Computed properties of SrCdHf2O6 (Fm-3m)

This crystal was built from SrCaTi2O6 (Fm-3m; itself made from SrTiO3 by substitution) by replacing Ti by Sn, then replacing Sn by Hf, then replacing Ca by Cd.

Method
VASP relaxed the cell in PBEsol, with PBE PAW potentials (O, Sr_sv, Cd, Hf_pv), a 520 eV cutoff, Gaussian smearing of 0.02 eV. That geometry also served for the hybrid PBE0 (VASP). A copy was also relaxed with the machine-learned potential SevenNet-l3i5 and SCAN (VASP).

Computing times, on virtual CPUs of a shared server
Method | k-points | One run
PBEsol (VASP) | 6×6×6 | 87 s on 1 CPU
SCAN (VASP) | 6×6×6 | 2.6 min on 2 CPUs
PBE0 (VASP) | 3×3×3 | 6.3 min on 2 CPUs
SevenNet-l3i5 | n/a | 1.2 s on 1 CPU
One run is the wall time to compute the 10-atom cell from scratch, at fixed geometry with those k-points, plus any analysis of its bands, orbitals and charges, which differs between methods.

A machine-learned potential finds that this structure, once disturbed, distorts and gains at least 121 meV per atom.

Structure
The crystal is cubic (Fm-3m). Its primitive cell in extended XYZ format, in Å:
10
Lattice="0 4.076 4.076 4.076 0 4.076 4.076 4.076 0" pbc="T T T"
O 2.038 0 2.038
O 2.038 2.038 0
O 0 2.038 2.038
O 2.038 4.076 2.038
O 2.038 2.038 4.076
O 4.076 2.038 2.038
Cd 0 0 0
Hf 2.038 2.038 2.038
Hf 6.114 6.114 6.114
Sr 4.076 4.076 4.076

Hf has 6 O at 2.04 Å.

Properties
Property | PBEsol | PBE0 | SevenNet-l3i5 | SCAN
Band gap (eV) | 0.00 | 1.94 | n/a | 0.26
Formation energy (eV/atom) | −2.897 | n/a | −2.828 | −3.142
Volume per atom (Å³) | 13.54 | n/a | 14.01 | 13.49
Bulk modulus (GPa) | 178 | n/a | 166 | n/a
Shear modulus (GPa) | 90 | n/a | 82 | n/a
Debye temperature from elasticity (K) | 466 | n/a | 449 | n/a
Highest TO phonon at Γ (cm⁻¹) | 895 | n/a | 864 | n/a

It has no band gap in PBEsol.

Stability
At 0 K, PBEsol finds it unstable, with imaginary vibration at the zone centre (down to 275i cm⁻¹).